Monoclinic Li5BiO5 from first principles

The starting structure is Materials Project mp-29365.

We optimised the atoms and lattice with plane-wave HSE06 in VASP, keeping the symmetry. We then ran RPA@r2SCAN (VASP) on the result. For comparison we relaxed it with r2SCAN (VASP).

Computing times, on virtual CPUs of a shared Intel Xeon server
Method | k-points | One run
HSE06 (VASP) | 4×4×3 | not given
r2SCAN (VASP) | 7×7×5 | not given
SCAN (GPAW) | 7×7×5 | 6.9 min on 6 CPUs
r2SCANh (VASP) | 4×4×3 | not given
RPA@r2SCAN (VASP) | n/a | not given
HSE06+BSE (VASP) | 6×6×4 | not given
One run is the wall time to compute the 11-atom cell from scratch, at fixed geometry with those k-points, plus any analysis of its bands, orbitals and charges, which differs between methods. Semilocal runs correct the energies, forces and stresses of HSE06 (VASP) for a coarse k-mesh, and a single run's time leaves them out. The time of a method with +BSE in its name includes its semilocal bands and screening, but not the run whose gap it borrows. The RPA's time for a cell covers about twenty starts of its program, on the primitive cell and several k-meshes, which count as one run.

A machine-learned potential finds that this structure, once disturbed, distorts and gains at least 7 meV per atom. Spin-orbit coupling is left out of the properties listed below, though the crystal holds Bi. The RPA's numerical error is about 5 meV per atom in a crystal with a clear gap and 15 in one without, or at times three times that, so it doesn't resolve smaller differences. The HSE06 k-mesh is coarse, which can put its gap about 0.05 eV off.

Method | Band gap (eV) | Formation energy (eV/atom) | Volume per atom (Å³) | Harmonic-mean electron mass (m_e)
HSE06 | 3.19 | −1.688 | 10.45 | 0.551
r2SCAN | 2.09 | −1.826 | 10.50 | 0.585
RPA@r2SCAN | n/a | −1.802 | n/a | n/a

In HSE06 the gap is indirect; the valence edge is mainly O p. Local-orbital LDA in the program SIESTA disagrees on the band gap, giving 1.29 eV. OFR2 in the program VASP has no result, as its relaxation didn't settle in 14 steps. Excitons were added by the Bethe-Salpeter equation (HSE06+BSE, in VASP), on r2SCAN bands moved rigidly to the gap of HSE06. In tests, such excitons' binding energies lay 10 to 90% above those of published calculations. The ions are held still. In a polar crystal their screening weakens the real binding, at times severalfold if it is well under 1 eV. HSE06's gap is often 1 to 3 eV too narrow in a wide-gap crystal, and about 1 eV in a thin film, which puts the excitons too low by as much, and an index up to 15% too high. In HSE06+BSE, the lowest direct exciton's binding energy is 1.04 eV and the lowest bright exciton's energy is 2.90 eV. The binding energy counts from the smallest direct gap, and that exciton is dark or weak.

A sample of this composition has been made, with a cell that fits Cm (Greaves et al., 1989).

At 0 K, the machine-learned potential MACE-MPA-0 finds it unstable, with imaginary vibration in a supercell of 44 atoms (down to 107i cm⁻¹).

The crystal is monoclinic (C2/m). Its primitive cell in extended XYZ format, in Å:
11
Lattice="4.9227 -2.0874 0.013 4.9227 2.0874 0.013 -1.9973 0 5.5863" pbc="T T T"
Li -1.988 0 5.584
Li -0.72 0 2.699
Li 1.787 0 3.577
Li 4.293 0 4.454
Li 5.561 0 1.57
O -0.178 0 4.557
O 0.974 0 1.78
O 2.6 0 5.374
O 3.751 0 2.596
O 7.708 0 0.796
Bi 2.785 0 0.783